Relaxed structures: HfPt2S6

In HfPt2S6, every S atom was replaced by Se or Te. Each began in the structure of HfPt2S6, and the atoms and the lattice relaxed within its symmetry.

HfPt2S6 (R-3), relaxed in optB86b-vdW (VASP):
{"group": "R-3", "cell": {"a": 6.062, "c": 17.168}, "sites": [["Hf", "3a", 0, 0, 0], ["Pt", "6c", 0, 0, 0.3341], ["S", "18f", 0.0024, 0.6495, 0.9184]]}

HfPt2S6 (R-3), relaxed in vdW-DF3-opt2 (Quantum ESPRESSO):
{"group": "R-3", "cell": {"a": 6.062, "c": 16.987}, "sites": [["Hf", "3a", 0, 0, 0], ["Pt", "6c", 0, 0, 0.3342], ["S", "18f", 0.0027, 0.65, 0.9177]]}

HfPt2S6 (R-3), relaxed in HSE06+D3(BJ) (VASP):
{"group": "R-3", "cell": {"a": 5.982, "c": 16.586}, "sites": [["Hf", "3a", 0, 0, 0], ["Pt", "6c", 0, 0, 0.3343], ["S", "18f", 0.0031, 0.6491, 0.9169]]}

HfPt2S6 (R-3), relaxed in rev-vdW-DF2 (CP2K):
{"group": "R-3", "cell": {"a": 6.079, "c": 17.113}, "sites": [["Hf", "3a", 0, 0, 0], ["Pt", "6c", 0, 0, 0.3342], ["S", "18f", 0.0025, 0.6507, 0.9179]]}

HfPt2Se6 (R-3), unstable to distortion according to a learned potential, relaxed in rVV10 (our DFT code):
{"group": "R-3", "cell": {"a": 6.458, "c": 17.825}, "sites": [["Hf", "3a", 0, 0, 0], ["Pt", "6c", 0, 0, 0.3344], ["Se", "18f", 0.003, 0.351, 0.9158]]}

HfPt2Se6 (R-3), unstable to distortion according to a learned potential, relaxed in vdW-DF3-opt2 (Quantum ESPRESSO):
{"group": "R-3", "cell": {"a": 6.326, "c": 17.871}, "sites": [["Hf", "3a", 0, 0, 0], ["Pt", "6c", 0, 0, 0.3344], ["Se", "18f", 0.0031, 0.6508, 0.9163]]}

HfPt2Se6 (R-3), unstable to distortion according to a learned potential, relaxed in r2SCAN+D3(BJ)-ATM (our DFT code):
{"group": "R-3", "cell": {"a": 6.325, "c": 18.384}, "sites": [["Hf", "3a", 0, 0, 0], ["Pt", "6c", 0, 0, 0.334], ["Se", "18f", 0.0021, 0.3532, 0.9197]]}

HfPt2Se6 (R-3), unstable to distortion according to a learned potential, relaxed in HSE06+D3(BJ) (VASP):
{"group": "R-3", "cell": {"a": 6.231, "c": 17.246}, "sites": [["Hf", "3a", 0, 0, 0], ["Pt", "6c", 0, 0, 0.3347], ["Se", "18f", 0.0043, 0.6506, 0.9145]]}

HfPt2Te6 (R-3), unstable to distortion according to a learned potential, relaxed in rVV10 (our DFT code):
{"group": "R-3", "cell": {"a": 7.004, "c": 18.605}, "sites": [["Hf", "3a", 0, 0, 0], ["Pt", "6c", 0, 0, 0.3347], ["Te", "18f", 0.0037, 0.3516, 0.915]]}

HfPt2Te6 (R-3), unstable to distortion according to a learned potential, relaxed in optB86b-vdW (VASP):
{"group": "R-3", "cell": {"a": 6.87, "c": 18.503}, "sites": [["Hf", "3a", 0, 0, 0], ["Pt", "6c", 0, 0, 0.3349], ["Te", "18f", 0.0043, 0.3532, 0.9148]]}

HfPt2Te6 (R-3), unstable to distortion according to a learned potential, relaxed in vdW-DF3-opt2 (Quantum ESPRESSO) (doubtful: it relaxed to a cell whose proportions differ from the given one's by over 8%):
{"group": "R-3", "cell": {"a": 6.909, "c": 18.09}, "sites": [["Hf", "3a", 0, 0, 0], ["Pt", "6c", 0, 0, 0.335], ["Te", "18f", 0.0044, 0.3514, 0.9133]]}

HfPt2Te6 (R-3), unstable to distortion according to a learned potential, relaxed in HSE06+D3(BJ) (VASP) (doubtful: it relaxed to a cell whose proportions differ from the given one's by over 8%):
{"group": "R-3", "cell": {"a": 6.783, "c": 17.342}, "sites": [["Hf", "3a", 0, 0, 0], ["Pt", "6c", 0, 0, 0.3355], ["Te", "18f", 0.0062, 0.3539, 0.9112]]}

HfPt2Te6 (R-3), unstable to distortion according to a learned potential, relaxed in rev-vdW-DF2 (CP2K):
{"group": "R-3", "cell": {"a": 6.939, "c": 18.978}, "sites": [["Hf", "3a", 0, 0, 0], ["Pt", "6c", 0, 0, 0.3345], ["Te", "18f", 0.0031, 0.6526, 0.9164]]}

HfPt2Se6 (R-3), held on the lattice of HfPt2S6, relaxed in r2SCAN+D3(BJ) (our DFT code):
{"group": "R-3", "cell": {"a": 6.06, "c": 17.287}, "sites": [["Hf", "3a", 0, 0, 0], ["Pt", "6c", 0, 0, 0.335], ["Se", "18f", 0.0055, 0.3532, 0.911]]}

HfPt2Se6 (R-3), held on the lattice of HfPt2S6, relaxed in rVV10 (our DFT code):
{"group": "R-3", "cell": {"a": 6.175, "c": 17.018}, "sites": [["Hf", "3a", 0, 0, 0], ["Pt", "6c", 0, 0, 0.3353], ["Se", "18f", 0.0059, 0.6551, 0.9082]]}

HfPt2Se6 (R-3), held on the lattice of HfPt2S6, relaxed in vdW-DF3-opt2 (Quantum ESPRESSO):
{"group": "R-3", "cell": {"a": 6.062, "c": 16.986}, "sites": [["Hf", "3a", 0, 0, 0], ["Pt", "6c", 0, 0, 0.3355], ["Se", "18f", 0.0067, 0.3521, 0.9081]]}

HfPt2Se6 (R-3), held on the lattice of HfPt2S6, relaxed in r2SCAN+D3(BJ)-ATM (our DFT code):
{"group": "R-3", "cell": {"a": 6.066, "c": 17.531}, "sites": [["Hf", "3a", 0, 0, 0], ["Pt", "6c", 0, 0, 0.3349], ["Se", "18f", 0.0049, 0.3533, 0.9121]]}

HfPt2Se6 (R-3), held on the lattice of HfPt2S6, relaxed in HSE06+D3(BJ) (VASP):
{"group": "R-3", "cell": {"a": 5.983, "c": 16.587}, "sites": [["Hf", "3a", 0, 0, 0], ["Pt", "6c", 0, 0, 0.3359], ["Se", "18f", 0.008, 0.3537, 0.9076]]}
